Computed properties of GeC2O6 (C2)

GeC2O6 was modelled from GeSi2O6 (C2; itself made from SiO2 by substitution) by replacing Si by C.

Method
The geometry is from PBE (our DFT code, 420 eV cutoff) under symmetry constraints. Single-point runs followed with the hybrid HSE06 (VASP). Values from the machine-learned potential MACE-MPA-0+D3(BJ) and r2SCAN (our DFT code) follow a separate relaxation.

Computing times, on virtual CPUs of a shared Intel Xeon (Granite Rapids) server
Method | k-points | One run
PBE (our DFT code) | 6×6×5 | 49 s on 1 CPU
r2SCAN (our DFT code) | 6×6×5 | 26 s on 1 CPU
HSE06 (VASP) | 3×3×3 | not given
MACE-MPA-0+D3(BJ) | n/a | under 1 s on 1 CPU
One run is the wall time to compute the 9-atom cell from scratch, at fixed geometry with those k-points, plus any analysis of its bands, orbitals and charges, which differs between methods.

The formation energy's elemental references include diamond-cubic C. In PBE, the valence edge lies off the points of symmetry and was only roughly located, which at times puts the hole mass 10% or more off.

Structure
data_GeC2O6
_symmetry_space_group_name_H-M 'C2'
_symmetry_Int_Tables_number 5
_cell_length_a 8.197
_cell_length_b 4.125
_cell_length_c 4.937
_cell_angle_alpha 90
_cell_angle_beta 91.29
_cell_angle_gamma 90
loop_
_atom_site_label
_atom_site_fract_x
_atom_site_fract_y
_atom_site_fract_z
O1 0.1436 0.8102 0.16
O2 0.0829 0.297 0.7435
O3 0.2626 0.3879 0.399
C1 0.236 0.2331 0.6505
Ge1 0 0.5433 0

Ge has 4 O at 1.77 to 1.78 Å; C has 4 O at 1.37 to 1.45 Å.

Properties
Property | PBE | HSE06 | MACE-MPA-0+D3(BJ) | r2SCAN
Band gap (eV) | 4.09 | 6.17 | n/a | 5.28
Formation energy (eV/atom) | −1.072 | n/a | −1.286 | −1.194
Volume per atom (Å³) | 9.27 | n/a | 9.44 | 8.92
Bulk modulus (GPa) | 121 | n/a | 117 | n/a
Harmonic-mean electron mass (m_e) | 0.790 | n/a | n/a | 0.761
Harmonic-mean hole mass (m_e) | 2.06 | n/a | n/a | 2.01
Shear modulus (GPa) | 75 | n/a | 72 | n/a

In PBE the gap is indirect; the valence edge is mainly O p; the conduction edge is mainly Ge s and O p.

Stability
At 0 K, PBE finds no imaginary vibration at the zone centre.